Relaxed structures: TiCoSb

In TiCoSb, every Ti atom was replaced by Zr or Nb. Each began in the structure of TiCoSb, and the atoms and the lattice relaxed within its symmetry.

TiCoSb (F-43m), relaxed in revTPSS (VASP):
{"group": "F-43m", "cell": {"a": 5.82}, "sites": [["Co", "4c", 0.25, 0.25, 0.25], ["Sb", "4b", 0, 0, 0.5], ["Ti", "4a", 0, 0, 0]]}

ZrCoSb (F-43m), relaxed in LDA (Quantum ESPRESSO):
{"group": "F-43m", "cell": {"a": 5.976}, "sites": [["Co", "4c", 0.25, 0.25, 0.25], ["Sb", "4b", 0, 0, 0.5], ["Zr", "4a", 0, 0, 0]]}

ZrCoSb (F-43m), relaxed in revTPSS (VASP):
{"group": "F-43m", "cell": {"a": 6.028}, "sites": [["Co", "4c", 0.25, 0.25, 0.25], ["Sb", "4b", 0, 0, 0.5], ["Zr", "4a", 0, 0, 0]]}

NbCoSb (F-43m), relaxed in PBEsol (VASP):
{"group": "F-43m", "cell": {"a": 5.899}, "sites": [["Co", "4c", 0.25, 0.25, 0.25], ["Nb", "4a", 0, 0, 0], ["Sb", "4b", 0, 0, 0.5]]}

NbCoSb (F-43m), relaxed in LDA (Quantum ESPRESSO):
{"group": "F-43m", "cell": {"a": 5.858}, "sites": [["Co", "4c", 0.25, 0.25, 0.25], ["Nb", "4a", 0, 0, 0], ["Sb", "4b", 0, 0, 0.5]]}

NbCoSb (F-43m), relaxed in revTPSS (VASP):
{"group": "F-43m", "cell": {"a": 5.914}, "sites": [["Co", "4c", 0.25, 0.25, 0.25], ["Nb", "4a", 0, 0, 0], ["Sb", "4b", 0, 0, 0.5]]}

ZrCoSb (F-43m), held on the lattice of TiCoSb, spin-polarized, relaxed in PBEsol (VASP):
{"group": "F-43m", "cell": {"a": 5.817}, "sites": [["Co", "4c", 0.25, 0.25, 0.25], ["Sb", "4b", 0, 0, 0.5], ["Zr", "4a", 0, 0, 0]]}

ZrCoSb (F-43m), held on the lattice of TiCoSb, spin-polarized, relaxed in LDA (Quantum ESPRESSO):
{"group": "F-43m", "cell": {"a": 5.769}, "sites": [["Co", "4c", 0.25, 0.25, 0.25], ["Sb", "4b", 0, 0, 0.5], ["Zr", "4a", 0, 0, 0]]}

ZrCoSb (F-43m), held on the lattice of TiCoSb, spin-polarized, relaxed in revTPSS (VASP):
{"group": "F-43m", "cell": {"a": 5.82}, "sites": [["Co", "4c", 0.25, 0.25, 0.25], ["Sb", "4b", 0, 0, 0.5], ["Zr", "4a", 0, 0, 0]]}
